Relaxed structures: MoVC2

Biaxial strain was applied to MoVC2 in the (010) plane. Positive strain is tensile. Indices refer to the conventional cell of the ordered crystal (Pmma). On the hexagonal axes of the simpler crystal in which V and Mo aren't told apart, (010) is of the type {11-20}. The atoms and the rest of the lattice relaxed, so that the only stress is the imposed one.

MoVC2 (Pmma), +0.5% biaxial strain in the (010) plane, relaxed in PBE (VASP):
{"group": "Pmma", "cell": {"a": 5.551, "b": 2.877, "c": 5.027}, "sites": [["C", "2e", 0.25, 0, 0.6769], ["C", "2f", 0.25, 0.5, 0.1601], ["Mo", "2d", 0, 0.5, 0.5], ["V", "2a", 0, 0, 0]]}

MoVC2 (Pmma), +1% biaxial strain in the (010) plane, relaxed in PBE (VASP):
{"group": "Pmma", "cell": {"a": 5.579, "b": 2.868, "c": 5.052}, "sites": [["C", "2e", 0.25, 0, 0.6772], ["C", "2f", 0.25, 0.5, 0.1609], ["Mo", "2d", 0, 0.5, 0.5], ["V", "2a", 0, 0, 0]]}

MoVC2 (Pmma), +1.5% biaxial strain in the (010) plane, relaxed in PBE (VASP):
{"group": "Pmma", "cell": {"a": 5.606, "b": 2.858, "c": 5.077}, "sites": [["C", "2e", 0.25, 0, 0.6775], ["C", "2f", 0.25, 0.5, 0.1616], ["Mo", "2d", 0, 0.5, 0.5], ["V", "2a", 0, 0, 0]]}

MoVC2 (Pmma), +1.5% biaxial strain in the (010) plane, other dimensions held, relaxed in PBE (VASP):
{"group": "Pmma", "cell": {"a": 5.606, "b": 2.886, "c": 5.077}, "sites": [["C", "2e", 0.25, 0, 0.6765], ["C", "2f", 0.25, 0.5, 0.1612], ["Mo", "2d", 0, 0.5, 0.5], ["V", "2a", 0, 0, 0]]}
